Relaxed structures: MoRuNi2

In MoRuNi2, every Ru atom was replaced by Cu, Ag or Pt. Each began in the structure of MoRuNi2, and the atoms and the lattice relaxed within its symmetry.

MoRuNi2 (Pmm2), relaxed in r2SCAN (our DFT code):
{"group": "Pmm2", "cell": {"a": 2.654, "b": 4.164, "c": 4.503}, "sites": [["Mo", "1a", 0, 0, 0.0001], ["Ni", "1c", 0.5, 0, 0.4908], ["Ni", "1d", 0.5, 0.5, 0.1852], ["Ru", "1b", 0, 0.5, 0.6677]]}

MoRuNi2 (Pmm2), relaxed in PBEsol (our DFT code):
{"group": "Pmm2", "cell": {"a": 2.643, "b": 4.148, "c": 4.483}, "sites": [["Mo", "1a", 0, 0, 0.0012], ["Ni", "1c", 0.5, 0, 0.4919], ["Ni", "1d", 0.5, 0.5, 0.1835], ["Ru", "1b", 0, 0.5, 0.6673]]}

MoRuNi2 (Pmm2), relaxed in revTPSS (VASP):
{"group": "Pmm2", "cell": {"a": 2.648, "b": 4.155, "c": 4.482}, "sites": [["Mo", "1a", 0, 0, 0.0018], ["Ni", "1c", 0.5, 0, 0.4929], ["Ni", "1d", 0.5, 0.5, 0.1834], ["Ru", "1b", 0, 0.5, 0.6658]]}

MoCuNi2 (Pmm2), relaxed in PBEsol (our DFT code):
{"group": "Pmm2", "cell": {"a": 2.529, "b": 4.202, "c": 4.465}, "sites": [["Cu", "1b", 0, 0.5, 0.6607], ["Mo", "1a", 0, 0, 0.0029], ["Ni", "1c", 0.5, 0, 0.5026], ["Ni", "1d", 0.5, 0.5, 0.1777]]}

MoCuNi2 (Pmm2), relaxed in revTPSS (VASP):
{"group": "Pmm2", "cell": {"a": 2.537, "b": 4.202, "c": 4.461}, "sites": [["Cu", "1b", 0, 0.5, 0.6597], ["Mo", "1a", 0, 0, 0.0034], ["Ni", "1c", 0.5, 0, 0.5025], ["Ni", "1d", 0.5, 0.5, 0.1783]]}

MoAgNi2 (Pmm2), relaxed in PBEsol (our DFT code):
{"group": "Pmm2", "cell": {"a": 2.61, "b": 4.363, "c": 4.575}, "sites": [["Ag", "1b", 0, 0.5, 0.6599], ["Mo", "1a", 0, 0, 0.0186], ["Ni", "1c", 0.5, 0, 0.4965], ["Ni", "1d", 0.5, 0.5, 0.1689]]}

MoAgNi2 (Pmm2), relaxed in revTPSS (VASP):
{"group": "Pmm2", "cell": {"a": 2.62, "b": 4.367, "c": 4.567}, "sites": [["Ag", "1b", 0, 0.5, 0.6583], ["Mo", "1a", 0, 0, 0.0189], ["Ni", "1c", 0.5, 0, 0.4985], ["Ni", "1d", 0.5, 0.5, 0.1682]]}

MoPtNi2 (Pmm2), relaxed in PBEsol (our DFT code):
{"group": "Pmm2", "cell": {"a": 2.681, "b": 4.235, "c": 4.476}, "sites": [["Mo", "1a", 0, 0, 0.01], ["Ni", "1c", 0.5, 0, 0.4888], ["Ni", "1d", 0.5, 0.5, 0.1773], ["Pt", "1b", 0, 0.5, 0.6677]]}

MoPtNi2 (Pmm2), relaxed in revTPSS (VASP):
{"group": "Pmm2", "cell": {"a": 2.685, "b": 4.243, "c": 4.472}, "sites": [["Mo", "1a", 0, 0, 0.0105], ["Ni", "1c", 0.5, 0, 0.4916], ["Ni", "1d", 0.5, 0.5, 0.1763], ["Pt", "1b", 0, 0.5, 0.6656]]}

MoAgNi2 (Pmm2), held on the lattice of MoRuNi2, relaxed in r2SCAN (our DFT code):
{"group": "Pmm2", "cell": {"a": 2.654, "b": 4.164, "c": 4.502}, "sites": [["Ag", "1b", 0, 0.5, 0.654], ["Mo", "1a", 0, 0, 0.023], ["Ni", "1c", 0.5, 0, 0.4988], ["Ni", "1d", 0.5, 0.5, 0.1682]]}

MoAgNi2 (Pmm2), held on the lattice of MoRuNi2, relaxed in PBEsol (our DFT code):
{"group": "Pmm2", "cell": {"a": 2.643, "b": 4.148, "c": 4.483}, "sites": [["Ag", "1b", 0, 0.5, 0.6555], ["Mo", "1a", 0, 0, 0.0214], ["Ni", "1c", 0.5, 0, 0.4982], ["Ni", "1d", 0.5, 0.5, 0.1688]]}

MoAgNi2 (Pmm2), held on the lattice of MoRuNi2, relaxed in revTPSS (VASP):
{"group": "Pmm2", "cell": {"a": 2.648, "b": 4.155, "c": 4.483}, "sites": [["Ag", "1b", 0, 0.5, 0.6539], ["Mo", "1a", 0, 0, 0.0216], ["Ni", "1c", 0.5, 0, 0.5001], ["Ni", "1d", 0.5, 0.5, 0.1684]]}
